Computed properties of LaRuIrP2 (P4/nmm)

The starting structure is a calculated one from the Open Quantum Materials Database.

We optimised the atoms and lattice with plane-wave r2SCAN in our DFT code, keeping the symmetry. For comparison we relaxed it with PBEsol (our DFT code) and the machine-learned potential PET-OMAD-S.

Computing times, on virtual CPUs of a shared AMD EPYC server
Method | k-points | One run
r2SCAN (our DFT code) | 8×8×4 | 75 s on 1 CPU
r2SCAN (VASP) | 8×8×4 | not given
PBEsol (our DFT code) | 8×8×4 | 41 s on 1 CPU
r2SCAN+SOC (our DFT code) | 8×8×4 | 68 s on 2 CPUs
HSE06 (our DFT code) | 8×8×4 | 41 s on 8 CPUs
PET-OMAD-S | n/a | under 1 s on 1 CPU
One run is the wall time to compute the 10-atom cell from scratch, at fixed geometry with those k-points, plus any analysis of its bands, orbitals and charges, which differs between methods.

The formation energy's elemental references include orthorhombic P. The density of states is a broadened average over interpolated bands, and can be 20% or more from the value at the Fermi level itself.

The crystal is tetragonal (P4/nmm). Its primitive cell in fractional coordinates:
a, b, c = 4.226, 4.226, 9.507 Å; α, β, γ = 90°, 90°, 90°
P 0 0 0.5
P 0.5 0.5 0.5
P 0.5 0 0.8766
P 0 0.5 0.1234
Ru 0 0 0
Ru 0.5 0.5 0
La 0.5 0 0.2594
La 0 0.5 0.7406
Ir 0.5 0 0.6118
Ir 0 0.5 0.3882

At 0 K, PBEsol finds no imaginary vibration at the zone centre.

Property | r2SCAN | PBEsol | PET-OMAD-S
Formation energy (eV/atom) | −1.160 | −1.113 | −1.058
Volume per atom (Å³) | 16.98 | 16.56 | 16.69
Bulk modulus (GPa) | n/a | 184 | 155
Density of states at E_F (states/eV per atom) | 0.31 | 0.36 | n/a
Shear modulus (GPa) | n/a | 92 | 65
Debye temperature from elasticity (K) | n/a | 398 | 335
Highest phonon at Γ (cm⁻¹) | n/a | 387 | 359

It has no band gap in r2SCAN. It has none in HSE06 either.